Relaxed structures: Ni2AgIn4

In Ni2AgIn4, every Ni atom was replaced by Cu or Pt. Each began in the structure of Ni2AgIn4, and the atoms and the lattice relaxed within its symmetry.

Ni2AgIn4 (R-3m), relaxed in BEEF-vdW (VASP):
{"group": "R-3m", "cell": {"a": 4.318, "c": 27.781}, "sites": [["Ag", "3a", 0, 0, 0], ["In", "6c", 0, 0, 0.1988], ["In", "6c", 0, 0, 0.3931], ["Ni", "6c", 0, 0, 0.0983]]}

Ni2AgIn4 (R-3m), relaxed in HISS (our DFT code):
{"group": "R-3m", "cell": {"a": 4.173, "c": 27.587}, "sites": [["Ag", "3a", 0, 0, 0], ["In", "6c", 0, 0, 0.1979], ["In", "6c", 0, 0, 0.3939], ["Ni", "6c", 0, 0, 0.0986]]}

Ni2AgIn4 (R-3m), relaxed in LDA (SIESTA):
{"group": "R-3m", "cell": {"a": 4.137, "c": 26.659}, "sites": [["Ag", "3a", 0, 0, 0], ["In", "6c", 0, 0, 0.1988], ["In", "6c", 0, 0, 0.3911], ["Ni", "6c", 0, 0, 0.0977]]}

Cu2AgIn4 (R-3m), relaxed in BEEF-vdW (VASP):
{"group": "R-3m", "cell": {"a": 4.462, "c": 27.565}, "sites": [["Ag", "3a", 0, 0, 0], ["Cu", "6c", 0, 0, 0.098], ["In", "6c", 0, 0, 0.2002], ["In", "6c", 0, 0, 0.3889]]}

Cu2AgIn4 (R-3m), relaxed in LDA (SIESTA):
{"group": "R-3m", "cell": {"a": 4.246, "c": 26.451}, "sites": [["Ag", "3a", 0, 0, 0], ["Cu", "6c", 0, 0, 0.0974], ["In", "6c", 0, 0, 0.1998], ["In", "6c", 0, 0, 0.3876]]}

Pt2AgIn4 (R-3m), relaxed in PBEsol (our DFT code):
{"group": "R-3m", "cell": {"a": 4.308, "c": 28.127}, "sites": [["Ag", "3a", 0, 0, 0], ["In", "6c", 0, 0, 0.1978], ["In", "6c", 0, 0, 0.3878], ["Pt", "6c", 0, 0, 0.0977]]}

Pt2AgIn4 (R-3m), relaxed in BEEF-vdW (VASP):
{"group": "R-3m", "cell": {"a": 4.452, "c": 28.835}, "sites": [["Ag", "3a", 0, 0, 0], ["In", "6c", 0, 0, 0.1984], ["In", "6c", 0, 0, 0.3898], ["Pt", "6c", 0, 0, 0.0985]]}

Pt2AgIn4 (R-3m), relaxed in HISS (our DFT code):
{"group": "R-3m", "cell": {"a": 4.325, "c": 28.569}, "sites": [["Ag", "3a", 0, 0, 0], ["In", "6c", 0, 0, 0.197], ["In", "6c", 0, 0, 0.392], ["Pt", "6c", 0, 0, 0.0981]]}

Pt2AgIn4 (R-3m), relaxed in HSE06 (our DFT code):
{"group": "R-3m", "cell": {"a": 4.341, "c": 28.594}, "sites": [["Ag", "3a", 0, 0, 0], ["In", "6c", 0, 0, 0.1974], ["In", "6c", 0, 0, 0.391], ["Pt", "6c", 0, 0, 0.098]]}

Pt2AgIn4 (R-3m), relaxed in LDA (SIESTA):
{"group": "R-3m", "cell": {"a": 4.277, "c": 27.945}, "sites": [["Ag", "3a", 0, 0, 0], ["In", "6c", 0, 0, 0.1978], ["In", "6c", 0, 0, 0.3867], ["Pt", "6c", 0, 0, 0.0973]]}

Pt2AgIn4 (R-3m), held on the lattice of Ni2AgIn4, relaxed in r2SCAN (our DFT code):
{"group": "R-3m", "cell": {"a": 4.215, "c": 27.165}, "sites": [["Ag", "3a", 0, 0, 0], ["In", "6c", 0, 0, 0.1981], ["In", "6c", 0, 0, 0.3855], ["Pt", "6c", 0, 0, 0.0979]]}

Pt2AgIn4 (R-3m), held on the lattice of Ni2AgIn4, relaxed in PBEsol (our DFT code):
{"group": "R-3m", "cell": {"a": 4.186, "c": 26.934}, "sites": [["Ag", "3a", 0, 0, 0], ["In", "6c", 0, 0, 0.1981], ["In", "6c", 0, 0, 0.3847], ["Pt", "6c", 0, 0, 0.0977]]}

Pt2AgIn4 (R-3m), held on the lattice of Ni2AgIn4, relaxed in BEEF-vdW (VASP):
{"group": "R-3m", "cell": {"a": 4.318, "c": 27.783}, "sites": [["Ag", "3a", 0, 0, 0], ["In", "6c", 0, 0, 0.1984], ["In", "6c", 0, 0, 0.3864], ["Pt", "6c", 0, 0, 0.0982]]}

Pt2AgIn4 (R-3m), held on the lattice of Ni2AgIn4, relaxed in HISS (our DFT code):
{"group": "R-3m", "cell": {"a": 4.173, "c": 27.582}, "sites": [["Ag", "3a", 0, 0, 0], ["In", "6c", 0, 0, 0.197], ["In", "6c", 0, 0, 0.3872], ["Pt", "6c", 0, 0, 0.0975]]}

Pt2AgIn4 (R-3m), held on the lattice of Ni2AgIn4, relaxed in HSE06 (our DFT code):
{"group": "R-3m", "cell": {"a": 4.195, "c": 27.624}, "sites": [["Ag", "3a", 0, 0, 0], ["In", "6c", 0, 0, 0.1973], ["In", "6c", 0, 0, 0.3868], ["Pt", "6c", 0, 0, 0.0975]]}

Pt2AgIn4 (R-3m), held on the lattice of Ni2AgIn4, relaxed in LDA (SIESTA):
{"group": "R-3m", "cell": {"a": 4.138, "c": 26.655}, "sites": [["Ag", "3a", 0, 0, 0], ["In", "6c", 0, 0, 0.1981], ["In", "6c", 0, 0, 0.3841], ["Pt", "6c", 0, 0, 0.0974]]}
